Relaxed structures: LuCrO4

Films of LuCrO4 with (110) faces were cut to different thicknesses. Each has the bulk's composition, and bare surfaces. The in-plane lattice was held at the bulk's, and all atoms relaxed.

The (110) surface of LuCrO4 (I41/amd), 4.9 Å film, spin-polarized, relaxed in r2SCAN:
12
Lattice="5.8332 0.0099 0 -2.58 5.2316 0 0 0 17.3063" pbc="T T F"
O 4.546 1.163 6.427
O -1.293 4.079 6.427
Cr -1.29 2.616 7.196
Lu 2.917 0.005 7.649
O 3.113 2.253 8.178
O 0.14 2.989 8.178
O 1.43 0.373 9.128
O 1.823 4.869 9.128
Lu 1.627 2.621 9.657
Cr 0 0 10.111
O -0.003 1.463 10.88
O 3.256 3.778 10.88

The (110) surface of LuCrO4 (I41/amd), 4.9 Å film, spin-polarized, relaxed in PBEsol:
12
Lattice="5.8144 -0.0001 0 -2.5807 5.2103 0 0 0 17.3063" pbc="T T F"
O 4.515 1.151 6.435
O -1.282 4.059 6.435
Cr -1.29 2.605 7.242
Lu 2.907 0 7.617
O 3.097 2.238 8.198
O 0.137 2.972 8.198
O 1.427 0.367 9.108
O 1.807 4.843 9.108
Lu 1.617 2.605 9.689
Cr 0 0 10.065
O 0.009 1.454 10.872
O 3.225 3.756 10.872

The (110) surface of LuCrO4 (I41/amd), 7.4 Å film, spin-polarized, relaxed in r2SCAN:
18
Lattice="5.8332 0.0099 0 -2.58 5.2316 0 0 0 19.7764" pbc="T T F"
O 4.564 1.197 6.431
O -1.311 4.045 6.431
Cr -1.29 2.616 7.262
Lu 2.917 0.005 7.604
O 3.159 2.297 8.205
O 0.094 2.945 8.205
O 1.418 0.492 8.988
O 1.835 4.75 8.988
Cr 0 0 9.888
Lu 1.627 2.621 9.888
O -0.189 1.489 10.789
O 3.442 3.752 10.789
O 2.597 1.391 11.571
O 0.656 3.85 11.571
Lu -1.29 2.616 12.172
Cr 2.917 0.005 12.515
O 4.206 0.62 13.345
O -0.953 4.621 13.345

The (110) surface of LuCrO4 (I41/amd), 7.4 Å film, spin-polarized, relaxed in PBEsol:
18
Lattice="5.8144 -0.0001 0 -2.5807 5.2103 0 0 0 19.7764" pbc="T T F"
O 4.52 1.179 6.435
O -1.287 4.031 6.435
Cr -1.29 2.605 7.289
Lu 2.907 0 7.591
O 3.143 2.268 8.235
O 0.091 2.942 8.235
O 1.401 0.479 8.985
O 1.833 4.731 8.985
Cr 0 0 9.888
Lu 1.617 2.605 9.888
O -0.192 1.468 10.791
O 3.426 3.742 10.791
O 2.596 1.387 11.541
O 0.638 3.823 11.541
Lu -1.29 2.605 12.186
Cr 2.907 0 12.487
O 4.184 0.636 13.342
O -0.95 4.574 13.342

The (110) surface of LuCrO4 (I41/amd), 9.9 Å film, spin-polarized, relaxed in r2SCAN:
24
Lattice="5.8332 0.0099 0 -2.58 5.2316 0 0 0 22.2465" pbc="T T F"
O 4.546 1.204 6.414
O -1.293 4.038 6.414
Cr -1.29 2.616 7.258
Lu 2.917 0.005 7.6
O 3.168 2.3 8.205
O 0.085 2.942 8.205
O 1.4 0.471 8.971
O 1.853 4.77 8.971
Cr 0 0 9.891
Lu 1.627 2.621 9.912
O -0.201 1.434 10.794
O 3.454 3.808 10.794
O 2.716 1.439 11.453
O 0.538 3.803 11.453
Lu -1.29 2.616 12.334
Cr 2.917 0.005 12.356
O 4.317 0.476 13.276
O -1.064 4.765 13.276
O 0.251 2.295 14.042
O 3.002 2.947 14.042
Lu 0 0 14.647
Cr 1.627 2.621 14.989
O 1.63 1.199 15.832
O 1.624 4.043 15.832

The (110) surface of LuCrO4 (I41/amd), 9.9 Å film, spin-polarized, relaxed in PBEsol:
24
Lattice="5.8144 -0.0001 0 -2.5807 5.2103 0 0 0 22.2465" pbc="T T F"
O 4.513 1.179 6.435
O -1.279 4.031 6.435
Cr -1.29 2.605 7.292
Lu 2.907 0 7.591
O 3.142 2.27 8.238
O 0.092 2.941 8.238
O 1.384 0.463 8.981
O 1.849 4.747 8.981
Cr 0 0 9.901
Lu 1.617 2.605 9.894
O -0.197 1.419 10.81
O 3.431 3.791 10.81
O 2.71 1.419 11.437
O 0.524 3.791 11.437
Cr 2.907 0 12.346
Lu -1.29 2.605 12.352
O 4.292 0.463 13.266
O -1.058 4.747 13.266
O 0.235 2.27 14.009
O 2.999 2.94 14.009
Lu 0 0 14.656
Cr 1.617 2.605 14.955
O 1.606 1.179 15.812
O 1.628 4.031 15.812
